Relaxed structures: CuZn

Films of CuZn with (110) faces were cut to different thicknesses. Each has the bulk's composition, and bare surfaces. The in-plane lattice was held at the bulk's, and all atoms relaxed.

The (110) surface of CuZn (Pm-3m), 6.2 Å film, relaxed in PBEsol (Quantum ESPRESSO):
6
Lattice="2.9057 0 0 0 4.1092 0 0 0 17.1217" pbc="T T F"
Zn 1.453 0 6.409
Cu 0 2.055 6.558
Cu 0 0 8.561
Zn 1.453 2.055 8.561
Cu 0 2.055 10.563
Zn 1.453 0 10.713

The (110) surface of CuZn (Pm-3m), 8.2 Å film, relaxed in PBEsol (Quantum ESPRESSO):
8
Lattice="2.9057 0 0 0 4.1092 0 0 0 19.1825" pbc="T T F"
Zn 1.453 0 6.331
Cu 0 2.055 6.618
Cu 0 0 8.426
Zn 1.453 2.055 8.666
Zn 1.453 0 10.517
Cu 0 2.055 10.756
Cu 0 0 12.564
Zn 1.453 2.055 12.852

The (110) surface of CuZn (Pm-3m), 10.3 Å film, relaxed in PBEsol (Quantum ESPRESSO):
10
Lattice="2.9057 0 0 0 4.1092 0 0 0 21.2434" pbc="T T F"
Zn 1.453 0 6.39
Cu 0 2.055 6.586
Cu 0 0 8.524
Zn 1.453 2.055 8.587
Zn 1.453 0 10.622
Cu 0 2.055 10.622
Cu 0 0 12.72
Zn 1.453 2.055 12.656
Cu 0 2.055 14.657
Zn 1.453 0 14.853

The (110) surface of CuZn (Pm-3m), 12.4 Å film, relaxed in PBEsol (Quantum ESPRESSO):
12
Lattice="2.9057 0 0 0 4.1092 0 0 0 23.3042" pbc="T T F"
Zn 1.453 0 6.361
Cu 0 2.055 6.603
Cu 0 0 8.46
Zn 1.453 2.055 8.635
Zn 1.453 0 10.532
Cu 0 2.055 10.719
Cu 0 0 12.586
Zn 1.453 2.055 12.772
Zn 1.453 0 14.669
Cu 0 2.055 14.844
Cu 0 0 16.701
Zn 1.453 2.055 16.943
